Computed properties of Rb2TiF4Cl2 (C2/m)

The starting structure is a calculated one from the Alexandria database (agm004564764).

Method
The geometry is from r2SCAN (our DFT code, 500 eV cutoff) under symmetry constraints. Values from the hybrid HSE06 (our DFT code), PBEsol (our DFT code) and the machine-learned potential SevenNet-0 follow a separate relaxation.

Computing times, on virtual CPUs of a shared AMD EPYC server
Method | k-points | One run
r2SCAN (our DFT code) | 5×5×5 | 47 s on 1 CPU
PBEsol (our DFT code) | 5×5×5 | 24 s on 1 CPU
r2SCAN+D3(BJ) (our DFT code) | 5×5×5 | 91 s on 1 CPU
TM (VASP) | 5×5×5 | not given
DD-RSH-CAM (VASP) | 3×3×3 | not given
HSE06 (our DFT code) | 3×3×3 | 38 s on 1 CPU
SevenNet-0 | n/a | under 1 s on 1 CPU
One run is the wall time to compute the 9-atom cell from scratch, at fixed geometry with those k-points, plus any analysis of its bands, orbitals and charges, which differs between methods. One run of DD-RSH-CAM (VASP) leaves out the run for its permittivity. Semilocal runs correct the energies, forces and stresses of HSE06 (our DFT code) for a coarse k-mesh, and a single run's time leaves them out.

The HSE06 k-mesh is coarse, which can put its gap about 0.05 eV off.

Structure
Monoclinic, C2/m (No. 12), with a = 12.102 Å, b = 6.170 Å, c = 5.117 Å, β = 93.0°
F 8j (0.0458, 0.217, 0.232)
Cl 4i (0.8183, 0, 0.173)
Ti 2a (0, 0, 0)
Rb 4i (0.3613, 0, 0.347)

Rb has 4 F at 2.92 to 2.95 Å; Ti has 2 Cl at 2.41 and 4 F at 1.85 Å.

Properties
Band gap (eV): r2SCAN gives 3.71, HSE06 gives 4.98, PBEsol gives 3.39
Formation energy (eV/atom): r2SCAN gives −3.041, HSE06 gives −2.914, PBEsol gives −2.799, SevenNet-0 gives −2.786
Volume per atom (Å³): r2SCAN gives 21.20, HSE06 gives 22.33, PBEsol gives 21.09, SevenNet-0 gives 22.37
Mean static permittivity: r2SCAN gives 7.2, PBEsol gives 8.2
Bulk modulus (GPa): HSE06 gives 15, PBEsol gives 17, SevenNet-0 gives 15
Long-wavelength refractive index: r2SCAN gives 1.58, PBEsol gives 1.62

In r2SCAN the valence edge is mainly Cl p; the conduction edge is mainly Ti d. The hybrid DD-RSH-CAM in the program VASP disagrees on the band gap, giving 7.84 eV. LDA in the program GPAW disagrees on the volume per atom, giving 18.83 Å³.

Stability
At 0 K, r2SCAN finds no imaginary vibration at the zone centre.